Computed properties of Sc4Pt2Zn (R-3m)

The starting structure is a calculated one from the Alexandria database (agm005976925).

r2SCAN: meta-GGA DFT (our DFT code), gave the structure
PBEsol: plane-wave DFT (our DFT code), relaxed for itself

Computing times, on virtual CPUs of a shared AMD EPYC server
Method | k-points | One run
r2SCAN (our DFT code) | 9×9×9 | 62 s on 1 CPU
r2SCAN (VASP) | 9×9×9 | not given
PBEsol (our DFT code) | 9×9×9 | 38 s on 1 CPU
r2SCAN+SOC (our DFT code) | 9×9×9 | 79 s on 2 CPUs
rMS-RPBEl (VASP) | 9×9×9 | not given
HSE06 (our DFT code) | 7×7×7 | 45 s on 6 CPUs
One run is the wall time to compute the 7-atom cell from scratch, at fixed geometry with those k-points, plus any analysis of its bands, orbitals and charges, which differs between methods.

The resistivity is only the part that phonons cause in a perfect, ordered crystal, by the Boltzmann equation with harmonic phonons and no thermal expansion. In tests, half of 74 compounds measured 1.1 to 2 times r2SCAN's value, or 1.2 to 2.1 times PBEsol's, in part from their defects. A quarter measured more, carbides often several times as much, and a few about a third less than was computed. Spin-orbit coupling is left out, and can matter with Pt: in tests with Ta, W, Re, Ir and Pt, leaving it out put the resistivity 4 to 36% low. The mean over directions is the inverse of the mean conductivity, and is near a polycrystal's value.

Formation energy (eV/atom): r2SCAN gives −0.948, PBEsol gives −0.842
Volume per atom (Å³): r2SCAN gives 19.66, PBEsol gives 19.20
Resistivity from phonons at 300 K (mean over directions), in μΩ cm: PBEsol gives 42.9
Bulk modulus (GPa): PBEsol gives 108

It has no band gap in r2SCAN. It has none in HSE06 either.

At 0 K, PBEsol finds no imaginary vibration in a supercell of 448 atoms.

data_Sc4Pt2Zn
_symmetry_space_group_name_H-M 'R-3m'
_symmetry_Int_Tables_number 166
_cell_length_a 4.613
_cell_length_b 4.613
_cell_length_c 22.397
_cell_angle_alpha 90
_cell_angle_beta 90
_cell_angle_gamma 120
loop_
_atom_site_label
_atom_site_fract_x
_atom_site_fract_y
_atom_site_fract_z
Sc1 0 0 0.1282
Sc2 0 0 0.38
Zn1 0 0 0
Pt1 0 0 0.2518